Relaxed structures: Fe2PtPd2Ni2

In Fe2PtPd2Ni2, every Pd atom was replaced by Mn, Co or Cu. Each began in the structure of Fe2PtPd2Ni2, and the atoms and the lattice relaxed within its symmetry.

Fe2PtPd2Ni2 (C2/m), spin-polarized, relaxed in PBEsol (VASP):
{"group": "C2/m", "cell": {"a": 8.198, "b": 3.748, "c": 5.879, "beta": 99.53}, "sites": [["Fe", "4i", 0.2108, 0.5, 0.1637], ["Ni", "4i", 0.1448, 0, 0.4321], ["Pd", "4i", 0.0803, 0.5, 0.7153], ["Pt", "2a", 0, 0, 0]]}

Fe2PtPd2Ni2 (C2/m), spin-polarized, relaxed in r2SCAN (VASP):
{"group": "C2/m", "cell": {"a": 8.229, "b": 3.809, "c": 5.953, "beta": 100.19}, "sites": [["Fe", "4i", 0.2098, 0.5, 0.1668], ["Ni", "4i", 0.145, 0, 0.4356], ["Pd", "4i", 0.081, 0.5, 0.717], ["Pt", "2a", 0, 0, 0]]}

Fe2PtCu2Ni2 (C2/m), spin-polarized, relaxed in r2SCAN (VASP):
{"group": "C2/m", "cell": {"a": 8.165, "b": 3.616, "c": 5.752, "beta": 96.83}, "sites": [["Cu", "4i", 0.0729, 0.5, 0.7021], ["Fe", "4i", 0.2146, 0.5, 0.1658], ["Ni", "4i", 0.1459, 0, 0.4308], ["Pt", "2a", 0, 0, 0]]}

Fe2PtCo2Ni2 (C2/m), held on the lattice of Fe2PtPd2Ni2, spin-polarized, relaxed in PBEsol (VASP):
{"group": "C2/m", "cell": {"a": 8.199, "b": 3.749, "c": 5.88, "beta": 99.52}, "sites": [["Co", "4i", 0.0729, 0.5, 0.702], ["Fe", "4i", 0.2155, 0.5, 0.1619], ["Ni", "4i", 0.1427, 0, 0.4314], ["Pt", "2a", 0, 0, 0]]}
